Relaxed structures: Ga3AlO6

In Ga3AlO6, every Al atom was replaced by Sc or In. Each began in the structure of Ga3AlO6, and the atoms and the lattice relaxed within its symmetry.

Ga3ScO6 (Cm), relaxed in PBEsol (Quantum ESPRESSO):
{"group": "Cm", "cell": {"a": 11.133, "b": 3.05, "c": 6.461, "beta": 105.75}, "sites": [["Ga", "2a", 0.1241, 0, 0.8248], ["Ga", "2a", 0.1527, 0.5, 0.3457], ["Ga", "2a", 0.3469, 0, 0.6732], ["O", "2a", 0.0235, 0.5, 0.7867], ["O", "2a", 0.1557, 0, 0.5387], ["O", "2a", 0.2057, 0, 0.132], ["O", "2a", 0.3017, 0.5, 0.8477], ["O", "2a", 0.3374, 0.5, 0.4709], ["O", "2a", 0.4844, 0, 0.2087], ["Sc", "2a", 0.368, 0.5, 0.1715]]}

Ga3InO6 (Cm), relaxed in PBEsol (Quantum ESPRESSO) (doubtful):
{"group": "Cm", "cell": {"a": 11.373, "b": 3.101, "c": 6.449, "beta": 105.81}, "sites": [["Ga", "2a", 0.1167, 0, 0.8239], ["Ga", "2a", 0.1534, 0.5, 0.3533], ["Ga", "2a", 0.3464, 0, 0.6773], ["In", "2a", 0.3694, 0.5, 0.1722], ["O", "2a", 0.0212, 0.5, 0.7757], ["O", "2a", 0.1587, 0, 0.5475], ["O", "2a", 0.2011, 0, 0.1254], ["O", "2a", 0.3087, 0.5, 0.8432], ["O", "2a", 0.3324, 0.5, 0.4698], ["O", "2a", 0.4918, 0, 0.2117]]}

Ga3ScO6 (Cm), held on the lattice of Ga3AlO6, relaxed in PBEsol (Quantum ESPRESSO):
{"group": "Cm", "cell": {"a": 12.198, "b": 3.024, "c": 5.767, "beta": 103.56}, "sites": [["Ga", "2a", 0.0919, 0, 0.8012], ["Ga", "2a", 0.1625, 0.5, 0.3181], ["Ga", "2a", 0.3367, 0, 0.6864], ["O", "2a", 0.0021, 0.5, 0.7477], ["O", "2a", 0.0048, 0.5, 0.2422], ["O", "2a", 0.168, 0, 0.5581], ["O", "2a", 0.1784, 0, 0.1096], ["O", "2a", 0.3234, 0.5, 0.8803], ["O", "2a", 0.3249, 0.5, 0.4532], ["Sc", "2a", 0.4072, 0.5, 0.2031]]}
